Relaxed structures: ZnInGa

The outermost plane of Ga on both faces of a (001) film of ZnInGa was replaced by Al, Cd or Pb. The film has 12 atoms in its cell. They relaxed, at the in-plane lattice that an earlier step gave it.

A (001) film of ZnInGa, about 12 Å thick (on the ordered crystal's own axes), relaxed in PBEsol:
12
Lattice="5.2721 -0.0003 0 -1.5064 3.69 0 0 0 24.1852" pbc="T T F"
Ga 2.698 3.254 6.909
In 1.764 0.72 7.911
Zn 4.472 1.825 8.077
In 3.022 3.386 10.147
Zn 0.473 2.346 10.209
Ga 2.086 0.852 11.682
Ga -0.697 1.868 12.503
Zn 0.916 0.374 13.977
In 2.132 3.023 14.039
Zn 2.189 0.894 16.108
In -0.375 1.999 16.274
Ga 2.456 3.155 17.276

A (001) film of ZnInGa, about 12 Å thick (on the ordered crystal's own axes), with Al for the outermost Ga, relaxed in PBEsol:
12
Lattice="5.2721 -0.0003 0 -1.5064 3.69 0 0 0 23.3692" pbc="T T F"
In 0.656 0.268 6.665
Al 1.626 2.816 7.349
Zn 3.775 1.541 7.917
Zn 0.306 2.277 9.601
In 2.907 3.339 10.034
Ga 1.921 0.784 11.225
Ga -0.533 1.935 12.144
In 2.247 3.07 13.335
Zn 1.083 0.442 13.768
Zn 2.886 1.178 15.452
Al 3.529 3.593 16.02
In 0.733 2.452 16.704

A (001) film of ZnInGa, about 12 Å thick (on the ordered crystal's own axes), with Cd for the outermost Ga, relaxed in PBEsol:
12
Lattice="5.2721 -0.0003 0 -1.5064 3.69 0 0 0 23.3692" pbc="T T F"
Cd 2.926 3.347 6.142
In 2.033 0.83 7.632
Zn -0.553 1.927 7.581
In 3.114 3.424 9.709
Zn 0.549 2.377 9.821
Ga 2.117 0.864 11.294
Ga -0.728 1.855 12.075
Zn 0.84 0.343 13.548
In 2.04 2.985 13.66
In -0.644 1.89 15.738
Zn 1.942 0.793 15.789
Cd 2.228 3.062 17.227

A (001) film of ZnInGa, about 12 Å thick (on the ordered crystal's own axes), with Pb for the outermost Ga, relaxed in PBEsol:
12
Lattice="5.2721 -0.0003 0 -1.5064 3.69 0 0 0 23.3692" pbc="T T F"
Pb 2.832 3.308 5.877
In 1.865 0.761 7.607
Zn -0.711 1.862 7.609
In 3.058 3.401 9.627
Zn 0.487 2.351 9.78
Ga 2.087 0.852 11.294
Ga -0.698 1.868 12.075
Zn 0.902 0.368 13.589
In 2.096 3.008 13.743
Zn 2.1 0.857 15.76
In -0.476 1.958 15.763
Pb 2.323 3.101 17.492
